Relaxed structures: Mn3AuZn2

A uniaxial stress strained Mn3AuZn2 along [001]. Positive strain is tensile. Indices refer to the conventional cell of the ordered crystal (Cmmm). On the tetragonal axes of the simpler crystal in which Zn and Au aren't told apart, [001] is of the type <001>. The atoms and the rest of the lattice relaxed, so that the only stress is the imposed one.

Mn3AuZn2 (Cmmm), -1.6% uniaxial strain along [001], spin-polarized, relaxed in PBEsol (GPAW):
{"group": "Cmmm", "cell": {"a": 3.878, "b": 11.667, "c": 3.67}, "sites": [["Au", "2c", 0, 0.5, 0.5], ["Mn", "2a", 0, 0, 0], ["Mn", "4i", 0, 0.3287, 0], ["Zn", "4j", 0, 0.1676, 0.5]]}

Mn3AuZn2 (Cmmm), -0.8% uniaxial strain along [001], spin-polarized, relaxed in PBEsol (GPAW):
{"group": "Cmmm", "cell": {"a": 3.861, "b": 11.627, "c": 3.7}, "sites": [["Au", "2c", 0, 0.5, 0.5], ["Mn", "2a", 0, 0, 0], ["Mn", "4i", 0, 0.3289, 0], ["Zn", "4j", 0, 0.1677, 0.5]]}

Mn3AuZn2 (Cmmm), +0.8% uniaxial strain along [001], spin-polarized, relaxed in PBEsol (GPAW):
{"group": "Cmmm", "cell": {"a": 3.826, "b": 11.54, "c": 3.759}, "sites": [["Au", "2c", 0, 0.5, 0.5], ["Mn", "2a", 0, 0, 0], ["Mn", "4i", 0, 0.3293, 0], ["Zn", "4j", 0, 0.168, 0.5]]}

Mn3AuZn2 (Cmmm), +1.6% uniaxial strain along [001], spin-polarized, relaxed in PBEsol (GPAW):
{"group": "Cmmm", "cell": {"a": 3.811, "b": 11.498, "c": 3.789}, "sites": [["Au", "2c", 0, 0.5, 0.5], ["Mn", "2a", 0, 0, 0], ["Mn", "4i", 0, 0.3294, 0], ["Zn", "4j", 0, 0.1682, 0.5]]}

Mn3AuZn2 (Cmmm), +1.6% uniaxial strain along [001], other dimensions held, spin-polarized, relaxed in PBEsol (GPAW):
{"group": "Cmmm", "cell": {"a": 3.843, "b": 11.584, "c": 3.789}, "sites": [["Au", "2c", 0, 0.5, 0.5], ["Mn", "2a", 0, 0, 0], ["Mn", "4i", 0, 0.3295, 0], ["Zn", "4j", 0, 0.168, 0.5]]}
